Relaxed structures: V6AlSn

In V6AlSn, one Al atom in 4 was replaced by Ga, Ge or In. All runs used one cell of 32 atoms, in which the atoms and the lattice relaxed.

Ga substituting for Al in V6AlSn (Pm-3), 1 in 4, spin-polarized, relaxed in r2SCAN:
{"group": "Im-3", "cell": {"a": 9.716}, "sites": [["Al", "6b", 0, 0, 0.5], ["Ga", "2a", 0, 0, 0], ["Sn", "8c", 0.25, 0.25, 0.25], ["V", "24g", 0, 0.1169, 0.2497], ["V", "24g", 0, 0.383, 0.2501]]}

Ga substituting for Al in V6AlSn (Pm-3), 1 in 4, spin-polarized, relaxed in PBEsol:
{"group": "Im-3", "cell": {"a": 9.651}, "sites": [["Al", "6b", 0, 0, 0.5], ["Ga", "2a", 0, 0, 0], ["Sn", "8c", 0.25, 0.25, 0.25], ["V", "24g", 0, 0.1171, 0.2494], ["V", "24g", 0, 0.3824, 0.2501]]}

Ge substituting for Al in V6AlSn (Pm-3), 1 in 4, spin-polarized, relaxed in r2SCAN:
{"group": "Im-3", "cell": {"a": 9.711}, "sites": [["Al", "6b", 0, 0, 0.5], ["Ge", "2a", 0, 0, 0], ["Sn", "8c", 0.25, 0.25, 0.25], ["V", "24g", 0, 0.1176, 0.2477], ["V", "24g", 0, 0.383, 0.2505]]}

Ge substituting for Al in V6AlSn (Pm-3), 1 in 4, spin-polarized, relaxed in PBEsol:
{"group": "Im-3", "cell": {"a": 9.645}, "sites": [["Al", "6b", 0, 0, 0.5], ["Ge", "2a", 0, 0, 0], ["Sn", "8c", 0.25, 0.25, 0.25], ["V", "24g", 0, 0.1183, 0.2467], ["V", "24g", 0, 0.3832, 0.2506]]}

In substituting for Al in V6AlSn (Pm-3), 1 in 4, relaxed in r2SCAN:
{"group": "Im-3", "cell": {"a": 9.77}, "sites": [["Al", "6b", 0, 0, 0.5], ["In", "2a", 0, 0, 0], ["Sn", "8c", 0.25, 0.25, 0.25], ["V", "24g", 0, 0.1218, 0.2629], ["V", "24g", 0, 0.379, 0.248]]}

In substituting for Al in V6AlSn (Pm-3), 1 in 4, relaxed in PBEsol:
{"group": "Im-3", "cell": {"a": 9.699}, "sites": [["Al", "6b", 0, 0, 0.5], ["In", "2a", 0, 0, 0], ["Sn", "8c", 0.25, 0.25, 0.25], ["V", "24g", 0, 0.1205, 0.2614], ["V", "24g", 0, 0.3808, 0.2483]]}

In substituting for Al in V6AlSn (Pm-3), 1 in 4, relaxed in HSE06:
{"group": "Im-3", "cell": {"a": 9.729}, "sites": [["Al", "6b", 0, 0, 0.5], ["In", "2a", 0, 0, 0], ["Sn", "8c", 0.25, 0.25, 0.25], ["V", "24g", 0, 0.1217, 0.2664], ["V", "24g", 0, 0.3771, 0.2463]]}

In substituting for Al in V6AlSn (Pm-3), 1 in 4, relaxed in HISS:
{"group": "Im-3", "cell": {"a": 9.698}, "sites": [["Al", "6b", 0, 0, 0.5], ["In", "2a", 0, 0, 0], ["Sn", "8c", 0.25, 0.25, 0.25], ["V", "24g", 0, 0.121, 0.2666], ["V", "24g", 0, 0.376, 0.2458]]}
